Relaxed structures: NbTi3C2Si2

In NbTi3C2Si2, every Nb atom was replaced by V, Mo or Ta. Each began in the structure of NbTi3C2Si2, and the atoms and the lattice relaxed within its symmetry.

NbTi3C2Si2 (Pmm2), relaxed in r2SCAN (our DFT code):
{"group": "Pmm2", "cell": {"a": 2.998, "b": 5.684, "c": 6.491}, "sites": [["C", "2h", 0.5, 0.2499, 0.1374], ["Nb", "1c", 0.5, 0, 0.3944], ["Si", "2g", 0, 0.269, 0.6644], ["Ti", "1a", 0, 0, 0.0132], ["Ti", "1b", 0, 0.5, 0.0165], ["Ti", "1d", 0.5, 0.5, 0.3784]]}

NbTi3C2Si2 (Pmm2), relaxed in SOGGA (VASP):
{"group": "Pmm2", "cell": {"a": 2.944, "b": 5.633, "c": 6.453}, "sites": [["C", "2h", 0.5, 0.2488, 0.1373], ["Nb", "1c", 0.5, 0, 0.3932], ["Si", "2g", 0, 0.2671, 0.6658], ["Ti", "1a", 0, 0, 0.0097], ["Ti", "1b", 0, 0.5, 0.0175], ["Ti", "1d", 0.5, 0.5, 0.3794]]}

NbTi3C2Si2 (Pmm2), relaxed in r2SCAN+SOC (our DFT code):
{"group": "Pmm2", "cell": {"a": 2.998, "b": 5.685, "c": 6.488}, "sites": [["C", "2h", 0.5, 0.2496, 0.1374], ["Nb", "1c", 0.5, 0, 0.3945], ["Si", "2g", 0, 0.2695, 0.6644], ["Ti", "1a", 0, 0, 0.0127], ["Ti", "1b", 0, 0.5, 0.0167], ["Ti", "1d", 0.5, 0.5, 0.3784]]}

NbTi3C2Si2 (Pmm2), relaxed in HSE06 (our DFT code):
{"group": "Pmm2", "cell": {"a": 2.986, "b": 5.663, "c": 6.476}, "sites": [["C", "2h", 0.5, 0.2532, 0.1371], ["Nb", "1c", 0.5, 0, 0.391], ["Si", "2g", 0, 0.2635, 0.6652], ["Ti", "1a", 0, 0, 0.0203], ["Ti", "1b", 0, 0.5, 0.0121], ["Ti", "1d", 0.5, 0.5, 0.3779]]}

NbTi3C2Si2 (Pmm2), relaxed in HISS (our DFT code):
{"group": "Pmm2", "cell": {"a": 2.98, "b": 5.639, "c": 6.475}, "sites": [["C", "2h", 0.5, 0.2539, 0.137], ["Nb", "1c", 0.5, 0, 0.3904], ["Si", "2g", 0, 0.264, 0.665], ["Ti", "1a", 0, 0, 0.0234], ["Ti", "1b", 0, 0.5, 0.0117], ["Ti", "1d", 0.5, 0.5, 0.3764]]}

VTi3C2Si2 (Pmm2), relaxed in PBEsol (our DFT code):
{"group": "Pmm2", "cell": {"a": 2.934, "b": 5.575, "c": 6.307}, "sites": [["C", "2h", 0.5, 0.2537, 0.1447], ["Si", "2g", 0, 0.2225, 0.6562], ["Ti", "1a", 0, 0, 0.0278], ["Ti", "1b", 0, 0.5, 0.0039], ["Ti", "1d", 0.5, 0.5, 0.3989], ["V", "1c", 0.5, 0, 0.3735]]}

VTi3C2Si2 (Pmm2), relaxed in SOGGA (VASP):
{"group": "Pmm2", "cell": {"a": 2.919, "b": 5.567, "c": 6.301}, "sites": [["C", "2h", 0.5, 0.2537, 0.1449], ["Si", "2g", 0, 0.2229, 0.6567], ["Ti", "1a", 0, 0, 0.0272], ["Ti", "1b", 0, 0.5, 0.0031], ["Ti", "1d", 0.5, 0.5, 0.3988], ["V", "1c", 0.5, 0, 0.3736]]}

VTi3C2Si2 (Pmm2), relaxed in r2SCAN+SOC (our DFT code):
{"group": "Pmm2", "cell": {"a": 2.978, "b": 5.608, "c": 6.332}, "sites": [["C", "2h", 0.5, 0.2544, 0.1436], ["Si", "2g", 0, 0.219, 0.6547], ["Ti", "1a", 0, 0, 0.0307], ["Ti", "1b", 0, 0.5, 0.005], ["Ti", "1d", 0.5, 0.5, 0.4007], ["V", "1c", 0.5, 0, 0.3729]]}

VTi3C2Si2 (Pmm2), relaxed in HSE06 (our DFT code):
{"group": "Pmm2", "cell": {"a": 2.956, "b": 5.585, "c": 6.315}, "sites": [["C", "2h", 0.5, 0.2541, 0.1438], ["Si", "2g", 0, 0.2207, 0.6559], ["Ti", "1a", 0, 0, 0.032], ["Ti", "1b", 0, 0.5, 0.0044], ["Ti", "1d", 0.5, 0.5, 0.3988], ["V", "1c", 0.5, 0, 0.3714]]}

VTi3C2Si2 (Pmm2), relaxed in HISS (our DFT code):
{"group": "Pmm2", "cell": {"a": 2.953, "b": 5.563, "c": 6.297}, "sites": [["C", "2h", 0.5, 0.2541, 0.1429], ["Si", "2g", 0, 0.2195, 0.6555], ["Ti", "1a", 0, 0, 0.0336], ["Ti", "1b", 0, 0.5, 0.0061], ["Ti", "1d", 0.5, 0.5, 0.3987], ["V", "1c", 0.5, 0, 0.3708]]}

MoTi3C2Si2 (Pmm2), relaxed in PBEsol (our DFT code):
{"group": "Pmm2", "cell": {"a": 2.926, "b": 5.566, "c": 6.479}, "sites": [["C", "2h", 0.5, 0.2537, 0.1388], ["Mo", "1c", 0.5, 0, 0.3853], ["Si", "2g", 0, 0.2353, 0.6615], ["Ti", "1a", 0, 0, 0.0268], ["Ti", "1b", 0, 0.5, 0.0079], ["Ti", "1d", 0.5, 0.5, 0.3854]]}

MoTi3C2Si2 (Pmm2), relaxed in SOGGA (VASP):
{"group": "Pmm2", "cell": {"a": 2.909, "b": 5.555, "c": 6.479}, "sites": [["C", "2h", 0.5, 0.2534, 0.1392], ["Mo", "1c", 0.5, 0, 0.3846], ["Si", "2g", 0, 0.2358, 0.6619], ["Ti", "1a", 0, 0, 0.0256], ["Ti", "1b", 0, 0.5, 0.0081], ["Ti", "1d", 0.5, 0.5, 0.3856]]}

MoTi3C2Si2 (Pmm2), relaxed in r2SCAN+SOC (our DFT code):
{"group": "Pmm2", "cell": {"a": 2.987, "b": 5.61, "c": 6.452}, "sites": [["C", "2h", 0.5, 0.2557, 0.1373], ["Mo", "1c", 0.5, 0, 0.3885], ["Si", "2g", 0, 0.2301, 0.6601], ["Ti", "1a", 0, 0, 0.0321], ["Ti", "1b", 0, 0.5, 0.0043], ["Ti", "1d", 0.5, 0.5, 0.3865]]}

MoTi3C2Si2 (Pmm2), relaxed in HSE06 (our DFT code):
{"group": "Pmm2", "cell": {"a": 2.952, "b": 5.566, "c": 6.481}, "sites": [["C", "2h", 0.5, 0.2556, 0.1378], ["Mo", "1c", 0.5, 0, 0.3882], ["Si", "2g", 0, 0.2338, 0.6614], ["Ti", "1a", 0, 0, 0.0337], ["Ti", "1b", 0, 0.5, 0.0039], ["Ti", "1d", 0.5, 0.5, 0.3818]]}

MoTi3C2Si2 (Pmm2), relaxed in HISS (our DFT code):
{"group": "Pmm2", "cell": {"a": 2.956, "b": 5.541, "c": 6.45}, "sites": [["C", "2h", 0.5, 0.2579, 0.1362], ["Mo", "1c", 0.5, 0, 0.3894], ["Si", "2g", 0, 0.2313, 0.6614], ["Ti", "1a", 0, 0, 0.0387], ["Ti", "1b", 0, 0.5, 0.0007], ["Ti", "1d", 0.5, 0.5, 0.382]]}

TaTi3C2Si2 (Pmm2), relaxed in PBEsol (our DFT code):
{"group": "Pmm2", "cell": {"a": 2.963, "b": 5.659, "c": 6.437}, "sites": [["C", "2h", 0.5, 0.2497, 0.1385], ["Si", "2g", 0, 0.2641, 0.6651], ["Ta", "1c", 0.5, 0, 0.3911], ["Ti", "1a", 0, 0, 0.0111], ["Ti", "1b", 0, 0.5, 0.0161], ["Ti", "1d", 0.5, 0.5, 0.3806]]}

TaTi3C2Si2 (Pmm2), relaxed in SOGGA (VASP):
{"group": "Pmm2", "cell": {"a": 2.95, "b": 5.649, "c": 6.429}, "sites": [["C", "2h", 0.5, 0.2497, 0.1383], ["Si", "2g", 0, 0.2645, 0.6655], ["Ta", "1c", 0.5, 0, 0.3913], ["Ti", "1a", 0, 0, 0.0104], ["Ti", "1b", 0, 0.5, 0.0161], ["Ti", "1d", 0.5, 0.5, 0.3807]]}

TaTi3C2Si2 (Pmm2), relaxed in r2SCAN+SOC (our DFT code):
{"group": "Pmm2", "cell": {"a": 3.001, "b": 5.693, "c": 6.462}, "sites": [["C", "2h", 0.5, 0.2505, 0.1391], ["Si", "2g", 0, 0.2631, 0.6638], ["Ta", "1c", 0.5, 0, 0.3908], ["Ti", "1a", 0, 0, 0.0138], ["Ti", "1b", 0, 0.5, 0.0147], ["Ti", "1d", 0.5, 0.5, 0.3809]]}

TaTi3C2Si2 (Pmm2), relaxed in HSE06 (our DFT code):
{"group": "Pmm2", "cell": {"a": 2.991, "b": 5.675, "c": 6.457}, "sites": [["C", "2h", 0.5, 0.2532, 0.1382], ["Si", "2g", 0, 0.2609, 0.665], ["Ta", "1c", 0.5, 0, 0.3889], ["Ti", "1a", 0, 0, 0.0196], ["Ti", "1b", 0, 0.5, 0.0121], ["Ti", "1d", 0.5, 0.5, 0.3791]]}

TaTi3C2Si2 (Pmm2), relaxed in HISS (our DFT code):
{"group": "Pmm2", "cell": {"a": 2.984, "b": 5.652, "c": 6.455}, "sites": [["C", "2h", 0.5, 0.2537, 0.1381], ["Si", "2g", 0, 0.2612, 0.6649], ["Ta", "1c", 0.5, 0, 0.3881], ["Ti", "1a", 0, 0, 0.0222], ["Ti", "1b", 0, 0.5, 0.0121], ["Ti", "1d", 0.5, 0.5, 0.3775]]}
